Ba2ZnCd (P4/mmm)

Ba2ZnCd was derived from Ba2ZnIn (P4/mmm) by replacing In by Cd.

How was it computed?
We optimised the atoms and lattice with plane-wave r2SCAN in our DFT code, keeping the symmetry. For comparison we relaxed it with the hybrid HSE06 (our DFT code).

Computing times, on virtual CPUs of a shared AMD EPYC server
Method | k-points | One run
r2SCAN (our DFT code) | 7×7×10 | 49 s on 1 CPU
LAK (VASP) | 7×7×10 | not given
mBEEF (VASP) | 7×7×10 | not given
HSE06 (our DFT code) | 6×6×8 | 38 s on 4 CPUs
One run is the wall time to compute the 4-atom cell from scratch, at fixed geometry with those k-points, plus any analysis of its bands, orbitals and charges, which differs between methods.

The plasma energy is the unscreened one, from the bands' slopes on the Fermi surface, which was sampled on a fine grid of its own, and not on the k-mesh. It is not the plasmon's energy, which is shifted by transitions between bands. Among metals that have been measured, Drude fits to optical data mostly come within 10% of such values for simple and noble metals. They are up to about 40% lower for transition metals and their compounds, and lower still for strongly correlated ones. The mean over directions is a root mean square. The resistivity is only the part that phonons cause in a perfect, ordered crystal, by the Boltzmann equation with harmonic phonons and no thermal expansion. In tests, half of 74 compounds measured 1.1 to 2 times r2SCAN's value, or 1.2 to 2.1 times PBEsol's, in part from their defects. A quarter measured more, carbides often several times as much, and a few about a third less than was computed. The mean over directions is the inverse of the mean conductivity, and is near a polycrystal's value. HSE06 tends to make a metal's bands too wide and its moments too large, so a GGA is often nearer to measurement.

Where are the atoms?
The crystal is tetragonal (P4/mmm). Its primitive cell in extended XYZ format, in Å:
4
Lattice="5.8918 0 0 0 5.8918 0 0 0 4.1665" pbc="T T T"
Zn 0 0 0
Cd 2.946 2.946 0
Ba 0 2.946 2.083
Ba 2.946 0 2.083

What does the calculation predict?
Formation energy (eV/atom): r2SCAN gives −0.243, HSE06 gives −0.220
Volume per atom (Å³): r2SCAN gives 36.16, HSE06 gives 37.25
Resistivity from phonons at 300 K (mean over directions), in μΩ cm: r2SCAN gives 28.4
Drude plasma energy (mean over directions), in eV: r2SCAN gives 4.59

It has no band gap in r2SCAN. It has none in HSE06 either.

What is known of its stability?
At 0 K, r2SCAN finds no imaginary vibration in a supercell of 48 atoms.